Relaxed structures: Si5CGe4

One point defect at a time was put into Si5CGe4: C vacancy; Si-on-Ge antisite. The perfect cell has 40 atoms. Its lattice was held, and the atoms relaxed.

A neutral C vacancy in Si5CGe4 (I-4), 40-atom cell, relaxed in r2SCAN:
{"group": "I-4", "cell": {"a": 11.804, "c": 10.608}, "sites": [["C", "2a", 0, 0, 0], ["C", "2b", 0, 0, 0.5], ["C", "2d", 0, 0.5, 0.75], ["Ge", "8g", 0.0881, 0.6943, 0.4931], ["Ge", "8g", 0.0943, 0.691, 0.007], ["Ge", "8g", 0.0943, 0.1981, 0.7525], ["Ge", "8g", 0.0958, 0.1908, 0.25], ["Si", "8g", 0.0412, 0.8684, 0.6015], ["Si", "8g", 0.0438, 0.3733, 0.8569], ["Si", "8g", 0.0441, 0.3746, 0.3285], ["Si", "8g", 0.0443, 0.871, 0.103], ["Si", "8g", 0.2492, 0.7495, 0.8769]]}

A neutral C vacancy in Si5CGe4 (I-4), 40-atom cell, relaxed in PBEsol:
{"group": "I-4", "cell": {"a": 11.78, "c": 10.597}, "sites": [["C", "2a", 0, 0, 0], ["C", "2b", 0, 0, 0.5], ["C", "2d", 0, 0.5, 0.75], ["Ge", "8g", 0.0864, 0.6933, 0.4925], ["Ge", "8g", 0.094, 0.1978, 0.7531], ["Ge", "8g", 0.0945, 0.6897, 0.0077], ["Ge", "8g", 0.0952, 0.1913, 0.251], ["Si", "8g", 0.0412, 0.8687, 0.6006], ["Si", "8g", 0.0435, 0.3779, 0.3253], ["Si", "8g", 0.0436, 0.374, 0.8565], ["Si", "8g", 0.0441, 0.871, 0.102], ["Si", "8g", 0.2497, 0.2503, 0.623]]}

A neutral Si-on-Ge antisite in Si5CGe4 (I-4), 40-atom cell, relaxed in r2SCAN:
40
Lattice="0 -8.3465 5.304 -8.3465 0 5.304 0 -8.3465 -5.304" pbc="T T T"
Si -0.002 -8.348 -2.652
C 0 -12.525 -1.333
Ge -3.316 -10.757 -1.329
Ge -1.758 -7.489 -1.316
Si -0.706 -13.97 -0.235
Si -0.678 -5.637 -0.216
Si -4.174 -12.517 0
Si -4.17 -4.178 -0.004
Si -2.723 -9.054 0.236
Si -5.625 -7.643 0.232
Ge -2.41 -13.374 1.33
Ge -5.939 -11.662 1.327
Ge -0.851 -10.108 1.324
C -4.176 -8.35 1.327
Ge -7.49 -6.585 1.324
Ge -2.408 -5.041 1.329
Ge -0.861 -1.762 1.323
Si -3.464 -15.24 2.422
Si -4.882 -9.797 2.424
Si -3.475 -6.9 2.423
Si -4.877 -1.448 2.416
Si -6.908 -13.244 2.867
Si -1.445 -11.814 2.891
Si -6.896 -4.877 2.886
Si -1.453 -3.471 2.884
Ge -5.036 -14.283 3.97
Ge -3.314 -10.758 3.976
Ge -6.588 -9.197 3.987
Ge -1.759 -7.488 3.976
Ge -5.037 -5.935 3.981
C -8.344 -4.177 3.984
Ge -6.589 -0.851 3.972
Si -7.639 -11.074 5.065
Si -7.643 -2.718 5.067
Si -2.725 -9.048 5.536
Si -5.642 -7.628 5.558
Ge -5.931 -11.663 6.63
C -4.174 -8.34 6.631
Si -7.485 -6.585 6.632
Si -8.339 -8.322 7.934

A neutral Si-on-Ge antisite in Si5CGe4 (I-4), 40-atom cell, relaxed in PBEsol:
40
Lattice="0 -8.3295 5.2983 -8.3295 0 5.2983 0 -8.3295 -5.2983" pbc="T T T"
Si -0.003 -8.331 -2.649
C 0 -12.499 -1.332
Ge -3.309 -10.728 -1.33
Ge -1.761 -7.473 -1.311
Si -0.701 -13.938 -0.244
Si -0.67 -5.623 -0.224
Si -4.166 -12.492 0
Si -4.16 -4.171 -0.004
Si -2.721 -9.033 0.246
Si -5.61 -7.632 0.241
Ge -2.398 -13.346 1.33
Ge -5.935 -11.638 1.327
Ge -0.849 -10.094 1.321
C -4.168 -8.334 1.325
Ge -7.475 -6.564 1.321
Ge -2.395 -5.033 1.329
Ge -0.859 -1.766 1.32
Si -3.46 -15.212 2.411
Si -4.869 -9.774 2.413
Si -3.472 -6.89 2.411
Si -4.863 -1.441 2.404
Si -6.899 -13.214 2.871
Si -1.438 -11.794 2.897
Si -6.886 -4.863 2.892
Si -1.447 -3.469 2.889
Ge -5.027 -14.261 3.963
Ge -3.307 -10.729 3.971
Ge -6.567 -9.177 3.986
Ge -1.762 -7.473 3.973
Ge -5.028 -5.93 3.976
C -8.327 -4.169 3.981
Ge -6.569 -0.848 3.967
Si -7.627 -11.055 5.049
Si -7.632 -2.715 5.051
Si -2.723 -9.026 5.54
Si -5.627 -7.616 5.564
Ge -5.925 -11.64 6.624
C -4.165 -8.323 6.624
Si -7.469 -6.564 6.622
Si -8.322 -8.303 7.922
